Relaxed structures: NbMoN2

A uniaxial stress strained NbMoN2 along [11-20]. Positive strain is tensile. The atoms and the rest of the lattice relaxed, so that the only stress is the imposed one.

NbMoN2 (P-6), -0.5% uniaxial strain along [11-20], relaxed in PBEsol (Quantum ESPRESSO):
{"group": "Pm", "cell": {"a": 5.102, "b": 5.744, "c": 5.132, "beta": 119.8}, "sites": [["Mo", "1b", 0.0011, 0.5, 0.0004], ["Mo", "2c", 0.6663, 0.2499, 0.3326], ["N", "1a", 0.3941, 0, 0.3914], ["N", "1a", 0.6083, 0, 0.0028], ["N", "1a", 0.9964, 0, 0.6059], ["N", "1b", 0.3867, 0.5, 0.384], ["N", "1b", 0.6159, 0.5, 0.0025], ["N", "1b", 0.9969, 0.5, 0.6135], ["Nb", "1a", 0.0009, 0, 0.0003], ["Nb", "2c", 0.3336, 0.2508, 0.667]]}

NbMoN2 (P-6), -1% uniaxial strain along [11-20], relaxed in PBEsol (Quantum ESPRESSO):
{"group": "Pm", "cell": {"a": 5.076, "b": 5.747, "c": 5.137, "beta": 119.59}, "sites": [["Mo", "1b", 0.0021, 0.5, 0.0008], ["Mo", "2c", 0.666, 0.2499, 0.3319], ["N", "1a", 0.394, 0, 0.3917], ["N", "1a", 0.6076, 0, 0.0026], ["N", "1a", 0.9959, 0, 0.6058], ["N", "1b", 0.3868, 0.5, 0.3843], ["N", "1b", 0.6154, 0.5, 0.0024], ["N", "1b", 0.9965, 0.5, 0.6134], ["Nb", "1a", 0.0019, 0, 0.0006], ["Nb", "2c", 0.3339, 0.2508, 0.6673]]}

NbMoN2 (P-6), -1.5% uniaxial strain along [11-20], relaxed in PBEsol (Quantum ESPRESSO):
{"group": "Pm", "cell": {"a": 5.05, "b": 5.75, "c": 5.143, "beta": 119.38}, "sites": [["Mo", "1b", 0.0032, 0.5, 0.0012], ["Mo", "2c", 0.6657, 0.2498, 0.3311], ["N", "1a", 0.3939, 0, 0.3921], ["N", "1a", 0.6068, 0, 0.0023], ["N", "1a", 0.9953, 0, 0.6058], ["N", "1b", 0.387, 0.5, 0.3845], ["N", "1b", 0.6149, 0.5, 0.0022], ["N", "1b", 0.9961, 0.5, 0.6134], ["Nb", "1a", 0.003, 0, 0.001], ["Nb", "2c", 0.3342, 0.2508, 0.6676]]}

NbMoN2 (P-6), -1.5% uniaxial strain along [11-20], other dimensions held, relaxed in PBEsol (Quantum ESPRESSO):
{"group": "Pm", "cell": {"a": 5.05, "b": 5.74, "c": 5.108, "beta": 119.63}, "sites": [["Mo", "1b", 0.0019, 0.5, 0.0006], ["Mo", "2c", 0.6661, 0.2499, 0.332], ["N", "1a", 0.3949, 0, 0.3925], ["N", "1a", 0.6068, 0, 0.0027], ["N", "1a", 0.9959, 0, 0.6049], ["N", "1b", 0.3875, 0.5, 0.385], ["N", "1b", 0.6147, 0.5, 0.0025], ["N", "1b", 0.9965, 0.5, 0.6125], ["Nb", "1a", 0.0018, 0, 0.0005], ["Nb", "2c", 0.3339, 0.2508, 0.6673]]}
